Trigonal Hf2PtNiSi2 from first principles

The starting structure is that of TiPtGe (F-43m), with Ti replaced by Hf and Ge replaced by Si and half of the Pt replaced by Ni in one ordered arrangement.

We optimised the atoms and lattice with plane-wave r2SCAN in our DFT code, keeping the symmetry. We then ran the hybrid HSE06 (VASP) on the result. For comparison we relaxed it with PBEsol (our DFT code) and the machine-learned potential PET-OMat-S+D3(BJ).

Computing times, on virtual CPUs of a shared AMD EPYC server
Method | k-points | One run
r2SCAN (our DFT code) | 7×7×7 | 56 s on 1 CPU
r2SCAN (VASP) | 7×7×7 | not given
PBEsol (our DFT code) | 7×7×7 | 39 s on 1 CPU
r2SCAN+rVV10 (our DFT code) | 7×7×7 | 37 s on 1 CPU
TASK (VASP) | 7×7×7 | not given
HSE12s (our DFT code) | 4×4×4 | 2.1 min on 1 CPU
HSE06 (VASP) | 4×4×4 | not given
HSE06 (our DFT code) | 4×4×4 | 82 s on 1 CPU
PET-OMat-S+D3(BJ) | n/a | under 1 s on 1 CPU
One run is the wall time to compute the 6-atom cell from scratch, at fixed geometry with those k-points, plus any analysis of its bands, orbitals and charges, which differs between methods. Semilocal runs correct the energies, forces and stresses of HSE12s (our DFT code), HSE06 (VASP) and HSE06 (our DFT code) for a coarse k-mesh, and a single run's time leaves them out.

The properties listed below are for a state with no moment on Ni. Spin-orbit coupling is left out of the properties listed below, though the crystal holds Pt. The HSE06 k-mesh is coarse, which can put its gap about 0.1 eV off.

The crystal is trigonal (R3m). Its primitive cell in POSCAR format:
Hf2PtNiSi2
1.0
2.0932 -3.6255 0
-2.0932 -3.6255 0
0 2.417 -6.8386
Si Ni Hf Pt
2 1 2 1
Direct
0.7528 0.7528 0.2584
0.2463 0.2463 0.7388
0.1259 0.1259 0.3778
0.0046 0.0046 0.0139
0.4961 0.4961 0.4883
0.6243 0.6243 0.8728

Property | r2SCAN | HSE06 | PBEsol | PET-OMat-S+D3(BJ)
Band gap (eV) | 0.97 | 1.19 | 0.84 | n/a
Formation energy (eV/atom) | −0.954 | n/a | −0.913 | −0.893
Volume per atom (Å³) | 17.30 | n/a | 17.07 | 16.99
Bulk modulus (GPa) | n/a | n/a | 169 | 176
Harmonic-mean electron mass (m_e) | 1.107 | 0.986 | 1.289 | n/a
Harmonic-mean hole mass (m_e) | 0.63 | 0.56 | 0.72 | n/a

In r2SCAN the gap is indirect. In VASP, r2SCAN gives a harmonic-mean electron mass of 1.007 m_e.

At 0 K, PBEsol finds no imaginary vibration at the zone centre.